Relaxed structures: InGa2PSb2

In InGa2PSb2, a fraction x of the In atoms was replaced by Al. Every composition used one cell of 12 atoms with 2 of these sites, and the atoms and the lattice relaxed.

InGa2PSb2 (Cm), relaxed in r2SCAN:
{"group": "Cm", "cell": {"a": 7.412, "b": 4.274, "c": 10.576, "beta": 90.04}, "sites": [["Ga", "2a", 0.1668, 0.5, 0.3089], ["Ga", "2a", 0.4998, 0.5, 0.0243], ["In", "2a", 0.3329, 0, 0.6615], ["P", "2a", 0.1666, 0.5, 0.0855], ["Sb", "2a", 0.0002, 0, 0.7735], ["Sb", "2a", 0.3337, 0, 0.3962]]}

InGa2PSb2 (Cm), relaxed in PBEsol:
{"group": "Cm", "cell": {"a": 7.38, "b": 4.25, "c": 10.535, "beta": 90.01}, "sites": [["Ga", "2a", 0.1664, 0.5, 0.6915], ["Ga", "2a", 0.4998, 0.5, 0.9745], ["In", "2a", 0.3332, 0, 0.339], ["P", "2a", 0.1666, 0.5, 0.9154], ["Sb", "2a", 0.0007, 0, 0.2259], ["Sb", "2a", 0.3334, 0, 0.6038]]}

InGa2PSb2 (Cm), relaxed in HSE06:
{"group": "Cm", "cell": {"a": 7.409, "b": 4.279, "c": 10.574, "beta": 90.1}, "sites": [["Ga", "2a", 0.1671, 0.5, 0.3097], ["Ga", "2a", 0.4998, 0.5, 0.0231], ["In", "2a", 0.3329, 0, 0.6621], ["P", "2a", 0.1665, 0.5, 0.0855], ["Sb", "2a", 0.3339, 0, 0.397], ["Sb", "2a", 0.4998, 0.5, 0.7725]]}

AlInGa4P2Sb4 (Cm), relaxed in PBEsol:
{"group": "Cm", "cell": {"a": 22.051, "b": 4.211, "c": 7.311, "beta": 109.36}, "sites": [["Al", "2a", 0.3326, 0, 0.6668], ["Ga", "2a", 0.011, 0.5, 0.5122], ["Ga", "2a", 0.0112, 0, 0.0101], ["Ga", "2a", 0.1554, 0, 0.8187], ["Ga", "2a", 0.1554, 0.5, 0.3254], ["In", "2a", 0.3308, 0.5, 0.1618], ["P", "2a", 0.0418, 0.5, 0.2103], ["P", "2a", 0.0424, 0, 0.7075], ["Sb", "2a", 0.1978, 0.5, 0.0322], ["Sb", "2a", 0.2039, 0, 0.537], ["Sb", "2a", 0.3832, 0.5, 0.8716], ["Sb", "2a", 0.3845, 0, 0.3965]]}

AlInGa4P2Sb4 (Cm), relaxed in HSE06:
{"group": "Cm", "cell": {"a": 22.121, "b": 4.235, "c": 7.336, "beta": 109.35}, "sites": [["Al", "2a", 0.1667, 0.5, 0.0006], ["Ga", "2a", 0.3438, 0, 0.014], ["Ga", "2a", 0.3442, 0.5, 0.5076], ["Ga", "2a", 0.4898, 0.5, 0.9887], ["Ga", "2a", 0.4899, 0, 0.4911], ["In", "2a", 0.1691, 0, 0.501], ["P", "2a", 0.4573, 0.5, 0.6221], ["P", "2a", 0.4577, 0, 0.1262], ["Sb", "2a", 0.1163, 0.5, 0.6275], ["Sb", "2a", 0.1176, 0, 0.1064], ["Sb", "2a", 0.2955, 0.5, 0.1286], ["Sb", "2a", 0.3021, 0, 0.6362]]}

AlGa2PSb2 (Cm), relaxed in r2SCAN:
{"group": "Cm", "cell": {"a": 7.259, "b": 4.194, "c": 10.302, "beta": 90.02}, "sites": [["Al", "2a", 0.1666, 0.5, 0.3343], ["Ga", "2a", 0.3333, 0, 0.6864], ["Ga", "2a", 0.5, 0.5, 0.9817], ["P", "2a", 0.3334, 0, 0.9154], ["Sb", "2a", 0.1667, 0.5, 0.5927], ["Sb", "2a", 0.5, 0.5, 0.2395]]}

AlGa2PSb2 (Cm), relaxed in PBEsol:
{"group": "Cm", "cell": {"a": 7.232, "b": 4.177, "c": 10.278, "beta": 90.03}, "sites": [["Al", "2a", 0.1667, 0.5, 0.3345], ["Ga", "2a", 0.3334, 0, 0.6871], ["Ga", "2a", 0.5, 0.5, 0.9808], ["P", "2a", 0.3333, 0, 0.9161], ["Sb", "2a", 0.1666, 0.5, 0.5928], ["Sb", "2a", 0.5, 0.5, 0.2386]]}

AlGa2PSb2 (Cm), relaxed in HSE06:
{"group": "Cm", "cell": {"a": 7.259, "b": 4.194, "c": 10.308, "beta": 90.02}, "sites": [["Al", "2a", 0.1666, 0.5, 0.3343], ["Ga", "2a", 0, 0, 0.9821], ["Ga", "2a", 0.3333, 0, 0.6859], ["P", "2a", 0.3334, 0, 0.9154], ["Sb", "2a", 0, 0, 0.2399], ["Sb", "2a", 0.1667, 0.5, 0.5923]]}
